Orthorhombic Be4SO3 from first principles

This crystal was built from BeO (P42/mnm) by replacing 25% of the O by S in an ordered pattern.

The geometry is from HSE06 (VASP, 520 eV cutoff) under symmetry constraints. Values from r2SCAN (VASP) and the machine-learned potential SevenNet-0 follow a separate relaxation.

Computing times, on virtual CPUs of a shared Intel Xeon server
Method | k-points | One run
HSE06 (VASP) | 3×3×3 | 5.5 min on 4 CPUs
r2SCAN (VASP) | 6×6×6 | 5.4 min on 1 CPU
MVS (VASP) | 6×6×6 | 3.9 min on 1 CPU
HSE06+BSE (VASP) | 5×5×5 | 12 min on 16 CPUs
SevenNet-0 | n/a | under 1 s on 1 CPU
One run is the wall time to compute the 16-atom cell from scratch, at fixed geometry with those k-points, plus any analysis of its bands, orbitals and charges, which differs between methods. Semilocal runs correct the energies, forces and stresses of HSE06 (VASP) for a coarse k-mesh, and a single run's time leaves them out. The time of a method with +BSE in its name includes its semilocal bands and screening, but not the run whose gap it borrows.

A machine-learned potential finds that this structure, once disturbed, distorts and gains at least 48 meV per atom. Optical values are for the mean permittivity over polarisations, from direct transitions, broadened by 0.1 eV or more, and lack excitons, local fields and phonons. They have a k-mesh of their own (10×10×10), which can leave them a few per cent off. For HSE06 they come from its own bands, often on a coarser mesh. The onset of absorption is not the band gap. In tests on known crystals, it was typically 23% too low in PBEsol and 8% too low in r2SCAN, but 9% too high with the hybrid HSE06. In tests on transparent crystals, the index at 589 nm was typically 11% too high in PBEsol and 6% too high in r2SCAN, and 3 or 4% off with the hybrid HSE06. In tests on known crystals, the index and extinction at 193 nm were typically 0.1 off, and at times 0.6. A method whose gap is too narrow can find absorption in a crystal that is really transparent at that wavelength. The HSE06 k-mesh is coarse, which can put its gap about 0.05 eV off.

data_Be4SO3
_symmetry_space_group_name_H-M 'Imma'
_symmetry_Int_Tables_number 74
_cell_length_a 5.738
_cell_length_b 6.823
_cell_length_c 7.286
_cell_angle_alpha 90
_cell_angle_beta 90
_cell_angle_gamma 90
loop_
_atom_site_label
_atom_site_fract_x
_atom_site_fract_y
_atom_site_fract_z
Be1 0 0.5559 0.228
Be2 0.2247 0.25 0.096
O1 0 0.75 0.0366
S1 0 0.25 0.5666
O2 0.25 0.0692 0.25

Be has 3 O at 1.61 to 1.92 and 1 S at 1.97 to 2.00 Å.

At 0 K, PBEsol in the program VASP finds it unstable, with imaginary vibration at the zone centre (down to 54i cm⁻¹).

Band gap (eV): HSE06 gives 5.53, r2SCAN gives 4.82
Volume per atom (Å³): HSE06 gives 8.91, r2SCAN gives 9.01, SevenNet-0 gives 8.82
Onset of strong absorption (10 per μm), in eV: HSE06 gives 7.73, r2SCAN gives 6.97
Reflectance at 589 nm (%): HSE06 gives 9.0, r2SCAN gives 9.9
Refractive index at 589 nm: HSE06 gives 1.86, r2SCAN gives 1.92
Extinction coefficient at 193 nm: HSE06 gives 0.03, r2SCAN gives 0.05

In HSE06 the gap is direct in this ordered cell; the valence edge is mainly S p and O p; the conduction edge is mainly Be p, O s and Be s. PBEsol in the program VASP disagrees on the extinction coefficient at 193 nm, giving 0.31. Excitons were added by the Bethe-Salpeter equation (HSE06+BSE, in VASP), on r2SCAN bands moved rigidly to the gap of HSE06. The equation's k-mesh and limited bands can put its refractive index 5% off, or 10% near the absorption edge. HSE06's gap is often 1 to 3 eV too narrow in a wide-gap crystal, and about 1 eV in a thin film, which puts the excitons too low by as much, and an index up to 15% too high. In HSE06+BSE, the mean refractive index at 589 nm is 1.95.